Relaxed structures: Au2Cu2Sn

In Au2Cu2Sn, one Au atom in 10 (10-fold site) was replaced by Pd, Cd or Pt. All runs used one cell of 25 atoms, in which the atoms and the lattice relaxed.

Au2Cu2Sn (I4mm), relaxed in PBEsol:
{"group": "I4mm", "cell": {"a": 3.359, "c": 14.245}, "sites": [["Au", "2a", 0, 0, 0.0091], ["Au", "2a", 0, 0, 0.2004], ["Cu", "2a", 0, 0, 0.6067], ["Cu", "2a", 0, 0, 0.7879], ["Sn", "2a", 0, 0, 0.3959]]}

Au2Cu2Sn (I4mm), relaxed in r2SCAN+SOC:
{"group": "I4mm", "cell": {"a": 3.415, "c": 14.031}, "sites": [["Au", "2a", 0, 0, 0.0069], ["Au", "2a", 0, 0, 0.2005], ["Cu", "2a", 0, 0, 0.6065], ["Cu", "2a", 0, 0, 0.789], ["Sn", "2a", 0, 0, 0.3971]]}

Pd substituting for Au (10-fold site) in Au2Cu2Sn (I4mm), 1 in 10, relaxed in r2SCAN:
{"group": "I4", "cell": {"a": 7.559, "c": 14.261}, "sites": [["Au", "2a", 0, 0, 0.2136], ["Au", "8c", 0.0978, 0.2938, 0.7084], ["Au", "8c", 0.1038, 0.3027, 0.9003], ["Cu", "2a", 0, 0, 0.8087], ["Cu", "2a", 0, 0, 0.9867], ["Cu", "8c", 0.0984, 0.2979, 0.3065], ["Cu", "8c", 0.1007, 0.3009, 0.4876], ["Pd", "2a", 0, 0, 0.4039], ["Sn", "2a", 0, 0, 0.5893], ["Sn", "8c", 0.0967, 0.2993, 0.0966]]}

Pd substituting for Au (10-fold site) in Au2Cu2Sn (I4mm), 1 in 10, relaxed in PBEsol:
{"group": "I4", "cell": {"a": 7.479, "c": 14.242}, "sites": [["Au", "2a", 0, 0, 0.8136], ["Au", "8c", 0.0981, 0.2938, 0.3089], ["Au", "8c", 0.1033, 0.3022, 0.5003], ["Cu", "2a", 0, 0, 0.4088], ["Cu", "2a", 0, 0, 0.5873], ["Cu", "8c", 0.0983, 0.2984, 0.9064], ["Cu", "8c", 0.1006, 0.3009, 0.0875], ["Pd", "2a", 0, 0, 0.0032], ["Sn", "2a", 0, 0, 0.1889], ["Sn", "8c", 0.097, 0.2995, 0.6964]]}

Pd substituting for Au (10-fold site) in Au2Cu2Sn (I4mm), 1 in 10, relaxed in r2SCAN+SOC:
{"group": "I4", "cell": {"a": 7.559, "c": 14.186}, "sites": [["Au", "2a", 0, 0, 0.2128], ["Au", "8c", 0.0982, 0.2939, 0.7082], ["Au", "8c", 0.1041, 0.3026, 0.9005], ["Cu", "2a", 0, 0, 0.8084], ["Cu", "2a", 0, 0, 0.9869], ["Cu", "8c", 0.0983, 0.2984, 0.3062], ["Cu", "8c", 0.1007, 0.3013, 0.4878], ["Pd", "2a", 0, 0, 0.4037], ["Sn", "2a", 0, 0, 0.5898], ["Sn", "8c", 0.097, 0.2995, 0.097]]}

Cd substituting for Au (10-fold site) in Au2Cu2Sn (I4mm), 1 in 10, relaxed in r2SCAN:
{"group": "I4", "cell": {"a": 7.571, "c": 14.469}, "sites": [["Au", "2a", 0, 0, 0.8108], ["Au", "8c", 0.1041, 0.3024, 0.309], ["Au", "8c", 0.1124, 0.2954, 0.5001], ["Cd", "2a", 0, 0, 0.9988], ["Cu", "2a", 0, 0, 0.4061], ["Cu", "2a", 0, 0, 0.5858], ["Cu", "8c", 0.0976, 0.3144, 0.0878], ["Cu", "8c", 0.0995, 0.3131, 0.9066], ["Sn", "2a", 0, 0, 0.2014], ["Sn", "8c", 0.1042, 0.298, 0.6958]]}

Cd substituting for Au (10-fold site) in Au2Cu2Sn (I4mm), 1 in 10, relaxed in PBEsol:
{"group": "I4", "cell": {"a": 7.482, "c": 14.462}, "sites": [["Au", "2a", 0, 0, 0.8105], ["Au", "8c", 0.1042, 0.3019, 0.3098], ["Au", "8c", 0.1085, 0.2967, 0.5002], ["Cd", "2a", 0, 0, 0.9979], ["Cu", "2a", 0, 0, 0.4063], ["Cu", "2a", 0, 0, 0.5862], ["Cu", "8c", 0.0985, 0.3095, 0.0876], ["Cu", "8c", 0.1003, 0.3105, 0.9066], ["Sn", "2a", 0, 0, 0.2005], ["Sn", "8c", 0.1029, 0.299, 0.6956]]}

Cd substituting for Au (10-fold site) in Au2Cu2Sn (I4mm), 1 in 10, relaxed in r2SCAN+SOC:
{"group": "I4", "cell": {"a": 7.609, "c": 14.254}, "sites": [["Au", "2a", 0, 0, 0.2082], ["Au", "8c", 0.1038, 0.3031, 0.7079], ["Au", "8c", 0.1118, 0.2964, 0.9003], ["Cd", "2a", 0, 0, 0.3983], ["Cu", "2a", 0, 0, 0.8061], ["Cu", "2a", 0, 0, 0.9863], ["Cu", "8c", 0.0984, 0.3138, 0.4888], ["Cu", "8c", 0.1003, 0.3126, 0.3062], ["Sn", "2a", 0, 0, 0.6023], ["Sn", "8c", 0.1048, 0.2985, 0.0965]]}

Pt substituting for Au (10-fold site) in Au2Cu2Sn (I4mm), 1 in 10, relaxed in r2SCAN:
{"group": "I4", "cell": {"a": 7.578, "c": 14.201}, "sites": [["Au", "2a", 0, 0, 0.8113], ["Au", "8c", 0.0967, 0.2951, 0.308], ["Au", "8c", 0.0992, 0.3017, 0.5005], ["Cu", "2a", 0, 0, 0.4082], ["Cu", "2a", 0, 0, 0.5883], ["Cu", "8c", 0.0982, 0.2944, 0.9071], ["Cu", "8c", 0.1006, 0.2977, 0.0873], ["Pt", "2a", 0, 0, 0.0033], ["Sn", "2a", 0, 0, 0.1905], ["Sn", "8c", 0.0958, 0.3, 0.6967]]}

Pt substituting for Au (10-fold site) in Au2Cu2Sn (I4mm), 1 in 10, relaxed in PBEsol:
{"group": "I4", "cell": {"a": 7.495, "c": 14.189}, "sites": [["Au", "2a", 0, 0, 0.2116], ["Au", "8c", 0.0971, 0.2953, 0.7087], ["Au", "8c", 0.1001, 0.3014, 0.9004], ["Cu", "2a", 0, 0, 0.8083], ["Cu", "2a", 0, 0, 0.9884], ["Cu", "8c", 0.0982, 0.2958, 0.3069], ["Cu", "8c", 0.1004, 0.2986, 0.4873], ["Pt", "2a", 0, 0, 0.4026], ["Sn", "2a", 0, 0, 0.5905], ["Sn", "8c", 0.0965, 0.3001, 0.0964]]}

Pt substituting for Au (10-fold site) in Au2Cu2Sn (I4mm), 1 in 10, relaxed in r2SCAN+SOC:
{"group": "I4", "cell": {"a": 7.577, "c": 14.124}, "sites": [["Au", "2a", 0, 0, 0.2108], ["Au", "8c", 0.0969, 0.2948, 0.7077], ["Au", "8c", 0.0996, 0.3019, 0.9006], ["Cu", "2a", 0, 0, 0.8082], ["Cu", "2a", 0, 0, 0.9885], ["Cu", "8c", 0.0982, 0.295, 0.3068], ["Cu", "8c", 0.1006, 0.2979, 0.4874], ["Pt", "2a", 0, 0, 0.403], ["Sn", "2a", 0, 0, 0.591], ["Sn", "8c", 0.0957, 0.3001, 0.097]]}
